Relaxed structures: Zn5S3SeTe

Biaxial strain was applied to Zn5S3SeTe in the (10-10) plane. Positive strain is tensile. Indices refer to the conventional cell of the ordered crystal (R3m). The atoms and the rest of the lattice relaxed, so that the only stress is the imposed one.

Zn5S3SeTe (R3m), relaxed in BEEF-vdW (VASP):
{"group": "R3m", "cell": {"a": 4.021, "c": 49.314}, "sites": [["S", "3a", 0, 0, 0.153], ["S", "3a", 0, 0, 0.549], ["S", "3a", 0, 0, 0.945], ["Se", "3a", 0, 0, 0.7544], ["Te", "3a", 0, 0, 0.3492], ["Zn", "3a", 0, 0, 0.2011], ["Zn", "3a", 0, 0, 0.4033], ["Zn", "3a", 0, 0, 0.5971], ["Zn", "3a", 0, 0, 0.8051], ["Zn", "3a", 0, 0, 0.9927]]}

Zn5S3SeTe (R3m), relaxed in r2SCAN+SOC (our DFT code):
{"group": "R3m", "cell": {"a": 3.955, "c": 48.473}, "sites": [["S", "3a", 0, 0, 0.055], ["S", "3a", 0, 0, 0.451], ["S", "3a", 0, 0, 0.8472], ["Se", "3a", 0, 0, 0.2456], ["Te", "3a", 0, 0, 0.6507], ["Zn", "3a", 0, 0, 0.0072], ["Zn", "3a", 0, 0, 0.195], ["Zn", "3a", 0, 0, 0.4028], ["Zn", "3a", 0, 0, 0.5966], ["Zn", "3a", 0, 0, 0.7989]]}

Zn5S3SeTe (R3m), relaxed in HSE12s (our DFT code):
{"group": "R3m", "cell": {"a": 3.979, "c": 48.812}, "sites": [["S", "3a", 0, 0, 0.1528], ["S", "3a", 0, 0, 0.549], ["S", "3a", 0, 0, 0.9451], ["Se", "3a", 0, 0, 0.7543], ["Te", "3a", 0, 0, 0.3493], ["Zn", "3a", 0, 0, 0.201], ["Zn", "3a", 0, 0, 0.4035], ["Zn", "3a", 0, 0, 0.5972], ["Zn", "3a", 0, 0, 0.805], ["Zn", "3a", 0, 0, 0.9928]]}

Zn5S3SeTe (R3m), relaxed in LDA (CP2K):
{"group": "R3m", "cell": {"a": 3.896, "c": 47.774}, "sites": [["S", "3a", 0, 0, 0.1529], ["S", "3a", 0, 0, 0.5489], ["S", "3a", 0, 0, 0.9448], ["Se", "3a", 0, 0, 0.7545], ["Te", "3a", 0, 0, 0.3493], ["Zn", "3a", 0, 0, 0.2012], ["Zn", "3a", 0, 0, 0.4035], ["Zn", "3a", 0, 0, 0.5972], ["Zn", "3a", 0, 0, 0.8053], ["Zn", "3a", 0, 0, 0.9925]]}

Zn5S3SeTe (R3m), -1.5% biaxial strain in the (10-10) plane, relaxed in r2SCAN (our DFT code):
{"group": "Cm", "cell": {"a": 6.933, "b": 3.896, "c": 16.107, "beta": 98.88}, "sites": [["S", "2a", 0.0572, 0, 0.1657], ["S", "2a", 0.3481, 0.5, 0.5421], ["S", "2a", 0.4525, 0, 0.3538], ["Se", "2a", 0.2461, 0, 0.7372], ["Te", "2a", 0.1518, 0.5, 0.9525], ["Zn", "2a", 0.0055, 0, 0.0215], ["Zn", "2a", 0.0943, 0.5, 0.7891], ["Zn", "2a", 0.1936, 0, 0.5842], ["Zn", "2a", 0.2982, 0.5, 0.3962], ["Zn", "2a", 0.4028, 0, 0.2079]]}

Zn5S3SeTe (R3m), -1.5% biaxial strain in the (10-10) plane, relaxed in PBEsol (our DFT code):
{"group": "Cm", "cell": {"a": 6.887, "b": 3.869, "c": 16.013, "beta": 98.88}, "sites": [["S", "2a", 0.0473, 0.5, 0.6461], ["S", "2a", 0.1519, 0, 0.4579], ["S", "2a", 0.4426, 0.5, 0.834], ["Se", "2a", 0.254, 0.5, 0.263], ["Te", "2a", 0.3482, 0, 0.0478], ["Zn", "2a", 0.0972, 0.5, 0.7921], ["Zn", "2a", 0.2019, 0, 0.6039], ["Zn", "2a", 0.3066, 0.5, 0.4161], ["Zn", "2a", 0.4058, 0, 0.2109], ["Zn", "2a", 0.4943, 0.5, 0.9781]]}

Zn5S3SeTe (R3m), -1.5% biaxial strain in the (10-10) plane, relaxed in HSE06 (our DFT code):
{"group": "Cm", "cell": {"a": 6.972, "b": 3.918, "c": 16.212, "beta": 98.86}, "sites": [["S", "2a", 0.057, 0, 0.1655], ["S", "2a", 0.348, 0.5, 0.5421], ["S", "2a", 0.4524, 0, 0.3537], ["Se", "2a", 0.2462, 0, 0.7373], ["Te", "2a", 0.1517, 0.5, 0.9524], ["Zn", "2a", 0.0054, 0, 0.0212], ["Zn", "2a", 0.0944, 0.5, 0.7891], ["Zn", "2a", 0.1937, 0, 0.5845], ["Zn", "2a", 0.2983, 0.5, 0.3964], ["Zn", "2a", 0.4028, 0, 0.2079]]}

Zn5S3SeTe (R3m), -1.5% biaxial strain in the (10-10) plane, relaxed in HSE12s (our DFT code):
{"group": "Cm", "cell": {"a": 6.974, "b": 3.919, "c": 16.219, "beta": 98.86}, "sites": [["S", "2a", 0.0571, 0, 0.1656], ["S", "2a", 0.348, 0.5, 0.5421], ["S", "2a", 0.4524, 0, 0.3537], ["Se", "2a", 0.2462, 0, 0.7373], ["Te", "2a", 0.1517, 0.5, 0.9523], ["Zn", "2a", 0.0054, 0, 0.0212], ["Zn", "2a", 0.0944, 0.5, 0.7889], ["Zn", "2a", 0.1937, 0, 0.5845], ["Zn", "2a", 0.2983, 0.5, 0.3964], ["Zn", "2a", 0.4028, 0, 0.208]]}

Zn5S3SeTe (R3m), -1.5% biaxial strain in the (10-10) plane, relaxed in LDA (CP2K):
{"group": "Cm", "cell": {"a": 6.834, "b": 3.838, "c": 15.876, "beta": 98.89}, "sites": [["S", "2a", 0.0474, 0.5, 0.6459], ["S", "2a", 0.1518, 0, 0.458], ["S", "2a", 0.4423, 0.5, 0.8336], ["Se", "2a", 0.2541, 0.5, 0.2633], ["Te", "2a", 0.3482, 0, 0.0477], ["Zn", "2a", 0.0972, 0.5, 0.792], ["Zn", "2a", 0.2022, 0, 0.6041], ["Zn", "2a", 0.3067, 0.5, 0.4165], ["Zn", "2a", 0.4059, 0, 0.2111], ["Zn", "2a", 0.4942, 0.5, 0.9778]]}

Zn5S3SeTe (R3m), +1.5% biaxial strain in the (10-10) plane, relaxed in r2SCAN (our DFT code):
{"group": "Cm", "cell": {"a": 6.773, "b": 4.014, "c": 16.53, "beta": 97.24}, "sites": [["S", "2a", 0.0502, 0.5, 0.6475], ["S", "2a", 0.1536, 0, 0.4589], ["S", "2a", 0.4469, 0.5, 0.8359], ["Se", "2a", 0.2549, 0.5, 0.2633], ["Te", "2a", 0.3502, 0, 0.0479], ["Zn", "2a", 0.0972, 0.5, 0.7913], ["Zn", "2a", 0.2005, 0, 0.6028], ["Zn", "2a", 0.3039, 0.5, 0.4145], ["Zn", "2a", 0.4015, 0, 0.2097], ["Zn", "2a", 0.4911, 0.5, 0.9782]]}

Zn5S3SeTe (R3m), +1.5% biaxial strain in the (10-10) plane, relaxed in PBEsol (our DFT code):
{"group": "Cm", "cell": {"a": 6.722, "b": 3.986, "c": 16.433, "beta": 97.21}, "sites": [["S", "2a", 0.0503, 0.5, 0.6474], ["S", "2a", 0.1537, 0, 0.459], ["S", "2a", 0.447, 0.5, 0.8357], ["Se", "2a", 0.255, 0.5, 0.2635], ["Te", "2a", 0.3504, 0, 0.0482], ["Zn", "2a", 0.0971, 0.5, 0.7913], ["Zn", "2a", 0.2004, 0, 0.6028], ["Zn", "2a", 0.3039, 0.5, 0.4148], ["Zn", "2a", 0.4014, 0, 0.2097], ["Zn", "2a", 0.4909, 0.5, 0.9777]]}

Zn5S3SeTe (R3m), +1.5% biaxial strain in the (10-10) plane, relaxed in HSE06 (our DFT code):
{"group": "Cm", "cell": {"a": 6.813, "b": 4.038, "c": 16.64, "beta": 97.26}, "sites": [["S", "2a", 0.0502, 0.5, 0.6475], ["S", "2a", 0.1536, 0, 0.4589], ["S", "2a", 0.4468, 0.5, 0.836], ["Se", "2a", 0.2549, 0.5, 0.2632], ["Te", "2a", 0.3502, 0, 0.048], ["Zn", "2a", 0.0972, 0.5, 0.7913], ["Zn", "2a", 0.2005, 0, 0.6027], ["Zn", "2a", 0.3039, 0.5, 0.4143], ["Zn", "2a", 0.4016, 0, 0.2097], ["Zn", "2a", 0.4911, 0.5, 0.9784]]}

Zn5S3SeTe (R3m), +1.5% biaxial strain in the (10-10) plane, relaxed in HSE12s (our DFT code):
{"group": "Cm", "cell": {"a": 6.814, "b": 4.039, "c": 16.647, "beta": 97.26}, "sites": [["S", "2a", 0.0502, 0.5, 0.6475], ["S", "2a", 0.1536, 0, 0.4589], ["S", "2a", 0.4468, 0.5, 0.8359], ["Se", "2a", 0.2549, 0.5, 0.2633], ["Te", "2a", 0.3502, 0, 0.048], ["Zn", "2a", 0.0971, 0.5, 0.7912], ["Zn", "2a", 0.2005, 0, 0.6026], ["Zn", "2a", 0.3039, 0.5, 0.4143], ["Zn", "2a", 0.4016, 0, 0.2099], ["Zn", "2a", 0.4911, 0.5, 0.9784]]}

Zn5S3SeTe (R3m), +1.5% biaxial strain in the (10-10) plane, relaxed in LDA (CP2K):
{"group": "Cm", "cell": {"a": 6.667, "b": 3.955, "c": 16.293, "beta": 97.22}, "sites": [["S", "2a", 0.0502, 0.5, 0.6472], ["S", "2a", 0.1539, 0, 0.4591], ["S", "2a", 0.4468, 0.5, 0.8352], ["Se", "2a", 0.2552, 0.5, 0.2639], ["Te", "2a", 0.3504, 0, 0.0481], ["Zn", "2a", 0.0969, 0.5, 0.791], ["Zn", "2a", 0.2004, 0, 0.603], ["Zn", "2a", 0.3041, 0.5, 0.4152], ["Zn", "2a", 0.4015, 0, 0.21], ["Zn", "2a", 0.4907, 0.5, 0.9773]]}

Zn5S3SeTe (R3m), +3% biaxial strain in the (10-10) plane, relaxed in r2SCAN (our DFT code):
{"group": "Cm", "cell": {"a": 6.7, "b": 4.074, "c": 16.746, "beta": 96.49}, "sites": [["S", "2a", 0.0513, 0.5, 0.648], ["S", "2a", 0.1544, 0, 0.4594], ["S", "2a", 0.4483, 0.5, 0.8365], ["Se", "2a", 0.2555, 0.5, 0.2635], ["Te", "2a", 0.3511, 0, 0.0479], ["Zn", "2a", 0.0971, 0.5, 0.791], ["Zn", "2a", 0.2, 0, 0.6024], ["Zn", "2a", 0.3031, 0.5, 0.414], ["Zn", "2a", 0.3998, 0, 0.2093], ["Zn", "2a", 0.4894, 0.5, 0.978]]}

Zn5S3SeTe (R3m), +3% biaxial strain in the (10-10) plane, relaxed in PBEsol (our DFT code):
{"group": "Cm", "cell": {"a": 6.645, "b": 4.045, "c": 16.645, "beta": 96.39}, "sites": [["S", "2a", 0.0515, 0, 0.1637], ["S", "2a", 0.3454, 0.5, 0.5406], ["S", "2a", 0.4485, 0, 0.3521], ["Se", "2a", 0.2442, 0, 0.7363], ["Te", "2a", 0.1487, 0.5, 0.9518], ["Zn", "2a", 0.0112, 0, 0.0225], ["Zn", "2a", 0.1001, 0.5, 0.7907], ["Zn", "2a", 0.197, 0, 0.5857], ["Zn", "2a", 0.3002, 0.5, 0.3976], ["Zn", "2a", 0.4031, 0, 0.2091]]}

Zn5S3SeTe (R3m), +3% biaxial strain in the (10-10) plane, relaxed in BEEF-vdW (VASP):
{"group": "Cm", "cell": {"a": 6.816, "b": 4.141, "c": 17.04, "beta": 96.54}, "sites": [["S", "2a", 0.0518, 0.5, 0.6479], ["S", "2a", 0.1553, 0, 0.4599], ["S", "2a", 0.4478, 0.5, 0.836], ["Se", "2a", 0.2552, 0.5, 0.2639], ["Te", "2a", 0.3495, 0, 0.0475], ["Zn", "2a", 0.0975, 0.5, 0.7904], ["Zn", "2a", 0.2014, 0, 0.6026], ["Zn", "2a", 0.3047, 0.5, 0.4148], ["Zn", "2a", 0.3996, 0, 0.2096], ["Zn", "2a", 0.4874, 0.5, 0.9774]]}

Zn5S3SeTe (R3m), +3% biaxial strain in the (10-10) plane, relaxed in r2SCAN+SOC (our DFT code):
{"group": "Cm", "cell": {"a": 6.699, "b": 4.073, "c": 16.747, "beta": 96.48}, "sites": [["S", "2a", 0.0513, 0.5, 0.6479], ["S", "2a", 0.1544, 0, 0.4594], ["S", "2a", 0.4483, 0.5, 0.8364], ["Se", "2a", 0.2555, 0.5, 0.2636], ["Te", "2a", 0.3511, 0, 0.0479], ["Zn", "2a", 0.0971, 0.5, 0.791], ["Zn", "2a", 0.2, 0, 0.6024], ["Zn", "2a", 0.3031, 0.5, 0.4141], ["Zn", "2a", 0.3998, 0, 0.2094], ["Zn", "2a", 0.4894, 0.5, 0.978]]}

Zn5S3SeTe (R3m), +3% biaxial strain in the (10-10) plane, relaxed in HSE06 (our DFT code):
{"group": "Cm", "cell": {"a": 6.74, "b": 4.097, "c": 16.858, "beta": 96.53}, "sites": [["S", "2a", 0.0512, 0.5, 0.648], ["S", "2a", 0.1544, 0, 0.4593], ["S", "2a", 0.4481, 0.5, 0.8366], ["Se", "2a", 0.2556, 0.5, 0.2634], ["Te", "2a", 0.3509, 0, 0.048], ["Zn", "2a", 0.097, 0.5, 0.791], ["Zn", "2a", 0.2, 0, 0.6023], ["Zn", "2a", 0.3033, 0.5, 0.4138], ["Zn", "2a", 0.4001, 0, 0.2093], ["Zn", "2a", 0.4893, 0.5, 0.9783]]}

Zn5S3SeTe (R3m), +3% biaxial strain in the (10-10) plane, relaxed in HSE12s (our DFT code):
{"group": "Cm", "cell": {"a": 6.742, "b": 4.099, "c": 16.865, "beta": 96.52}, "sites": [["S", "2a", 0.0519, 0, 0.1635], ["S", "2a", 0.3456, 0.5, 0.5407], ["S", "2a", 0.4488, 0, 0.3521], ["Se", "2a", 0.2443, 0, 0.7365], ["Te", "2a", 0.1491, 0.5, 0.952], ["Zn", "2a", 0.0107, 0, 0.0218], ["Zn", "2a", 0.0998, 0.5, 0.7905], ["Zn", "2a", 0.1967, 0, 0.5861], ["Zn", "2a", 0.3, 0.5, 0.3977], ["Zn", "2a", 0.4031, 0, 0.2091]]}

Zn5S3SeTe (R3m), +3% biaxial strain in the (10-10) plane, relaxed in LDA (CP2K):
{"group": "Cm", "cell": {"a": 6.59, "b": 4.013, "c": 16.504, "beta": 96.44}, "sites": [["S", "2a", 0.0515, 0.5, 0.6477], ["S", "2a", 0.1549, 0, 0.4596], ["S", "2a", 0.4484, 0.5, 0.8358], ["Se", "2a", 0.2558, 0.5, 0.2641], ["Te", "2a", 0.3516, 0, 0.0482], ["Zn", "2a", 0.0966, 0.5, 0.7906], ["Zn", "2a", 0.1997, 0, 0.6025], ["Zn", "2a", 0.3031, 0.5, 0.4148], ["Zn", "2a", 0.3996, 0, 0.2097], ["Zn", "2a", 0.4889, 0.5, 0.9769]]}

Zn5S3SeTe (R3m), +3% biaxial strain in the (10-10) plane, other dimensions held, relaxed in r2SCAN (our DFT code):
{"group": "Cm", "cell": {"a": 6.85, "b": 4.074, "c": 16.797, "beta": 97.81}, "sites": [["S", "2a", 0.0504, 0.5, 0.6478], ["S", "2a", 0.1534, 0, 0.4591], ["S", "2a", 0.4473, 0.5, 0.8364], ["Se", "2a", 0.2548, 0.5, 0.2631], ["Te", "2a", 0.3515, 0, 0.0474], ["Zn", "2a", 0.0973, 0.5, 0.7913], ["Zn", "2a", 0.2003, 0, 0.6026], ["Zn", "2a", 0.3033, 0.5, 0.4142], ["Zn", "2a", 0.4006, 0, 0.2096], ["Zn", "2a", 0.4912, 0.5, 0.9786]]}

Zn5S3SeTe (R3m), +3% biaxial strain in the (10-10) plane, other dimensions held, relaxed in PBEsol (our DFT code):
{"group": "Cm", "cell": {"a": 6.803, "b": 4.045, "c": 16.699, "beta": 97.8}, "sites": [["S", "2a", 0.0504, 0.5, 0.6477], ["S", "2a", 0.1534, 0, 0.4592], ["S", "2a", 0.4475, 0.5, 0.8362], ["Se", "2a", 0.2548, 0.5, 0.2632], ["Te", "2a", 0.352, 0, 0.0476], ["Zn", "2a", 0.0972, 0.5, 0.7912], ["Zn", "2a", 0.2001, 0, 0.6027], ["Zn", "2a", 0.3031, 0.5, 0.4145], ["Zn", "2a", 0.4004, 0, 0.2097], ["Zn", "2a", 0.4911, 0.5, 0.978]]}

Zn5S3SeTe (R3m), +3% biaxial strain in the (10-10) plane, other dimensions held, relaxed in HSE06 (our DFT code):
{"group": "Cm", "cell": {"a": 6.89, "b": 4.097, "c": 16.908, "beta": 97.81}, "sites": [["S", "2a", 0.0503, 0.5, 0.6478], ["S", "2a", 0.1534, 0, 0.459], ["S", "2a", 0.4472, 0.5, 0.8365], ["Se", "2a", 0.2549, 0.5, 0.2629], ["Te", "2a", 0.3513, 0, 0.0474], ["Zn", "2a", 0.0972, 0.5, 0.7913], ["Zn", "2a", 0.2003, 0, 0.6025], ["Zn", "2a", 0.3035, 0.5, 0.414], ["Zn", "2a", 0.4008, 0, 0.2097], ["Zn", "2a", 0.4911, 0.5, 0.9788]]}

Zn5S3SeTe (R3m), +3% biaxial strain in the (10-10) plane, other dimensions held, relaxed in HSE12s (our DFT code):
{"group": "Cm", "cell": {"a": 6.892, "b": 4.099, "c": 16.915, "beta": 97.81}, "sites": [["S", "2a", 0.0503, 0.5, 0.6478], ["S", "2a", 0.1534, 0, 0.4591], ["S", "2a", 0.4472, 0.5, 0.8364], ["Se", "2a", 0.2549, 0.5, 0.263], ["Te", "2a", 0.3513, 0, 0.0474], ["Zn", "2a", 0.0972, 0.5, 0.7912], ["Zn", "2a", 0.2003, 0, 0.6025], ["Zn", "2a", 0.3035, 0.5, 0.4141], ["Zn", "2a", 0.4008, 0, 0.2099], ["Zn", "2a", 0.4911, 0.5, 0.9787]]}

Zn5S3SeTe (R3m), +3% biaxial strain in the (10-10) plane, other dimensions held, relaxed in LDA (CP2K):
{"group": "Cm", "cell": {"a": 6.749, "b": 4.013, "c": 16.556, "beta": 97.81}, "sites": [["S", "2a", 0.0504, 0.5, 0.6475], ["S", "2a", 0.1538, 0, 0.4593], ["S", "2a", 0.4473, 0.5, 0.8357], ["Se", "2a", 0.2551, 0.5, 0.2636], ["Te", "2a", 0.3518, 0, 0.0475], ["Zn", "2a", 0.0969, 0.5, 0.7909], ["Zn", "2a", 0.2001, 0, 0.6028], ["Zn", "2a", 0.3035, 0.5, 0.415], ["Zn", "2a", 0.4006, 0, 0.21], ["Zn", "2a", 0.4907, 0.5, 0.9776]]}
